Orthorhombic MgSc3S from first principles

This crystal was derived from MgSc3O (Cmmm) by replacing O by S.

How was it computed?
r2SCAN: meta-GGA DFT (VASP), gave the structure
PBEsol: plane-wave DFT (VASP), relaxed for itself
MACE-MPA-0: machine-learned potential, relaxed for itself
BEEF-vdW: plane-wave DFT (VASP), relaxed for itself

Computing times, on virtual CPUs of a shared Intel Xeon server
Method | k-points | One run
r2SCAN (VASP) | 6×6×7 | 3.8 min on 6 CPUs
PBEsol (VASP) | 6×6×7 | 3.7 min on 2 CPUs
BEEF-vdW (VASP) | 6×6×7 | 4.1 min on 4 CPUs
MACE-MPA-0 | n/a | under 1 s on 1 CPU
One run is the wall time to compute the 10-atom cell from scratch, at fixed geometry with those k-points, plus any analysis of its bands, orbitals and charges, which differs between methods.

The formation energy's elemental references include the S8 molecule. BEEF-vdW is a GGA with nonlocal correlation for dispersion forces, fitted with surface chemistry in mind. The density of states is a broadened average over interpolated bands, and can be 20% or more from the value at the Fermi level itself.

What does the calculation predict?
Method | Formation energy (eV/atom) | Volume per atom (Å³) | Bulk modulus (GPa) | Density of states at E_F (states/eV per atom)
r2SCAN | −0.794 | 22.99 | n/a | 0.63
PBEsol | −0.751 | 22.29 | n/a | 0.70
MACE-MPA-0 | −0.691 | 22.70 | 65 | n/a
BEEF-vdW | −0.683 | 23.03 | n/a | 0.74

It has no band gap in r2SCAN, and the states at the Fermi level are mainly Sc d.

What is known of its stability?
At 0 K, MACE-MPA-0 finds it unstable, with imaginary vibration in a supercell of 80 atoms (down to 52i cm⁻¹).

Where are the atoms?
The crystal is orthorhombic (Cmmm). Its primitive cell in extended XYZ format, in Å:
10
Lattice="3.4131 -6.8922 0 3.4131 6.8922 0 0 0 4.8865" pbc="T T T"
S 3.413 -5.186 0
S 3.413 5.186 0
Mg 3.413 -1.715 2.443
Mg 3.413 1.715 2.443
Sc 1.707 3.446 0
Sc 1.707 -3.446 0
Sc 1.793 0 0
Sc 5.033 0 0
Sc 3.413 -5.095 2.443
Sc 3.413 5.095 2.443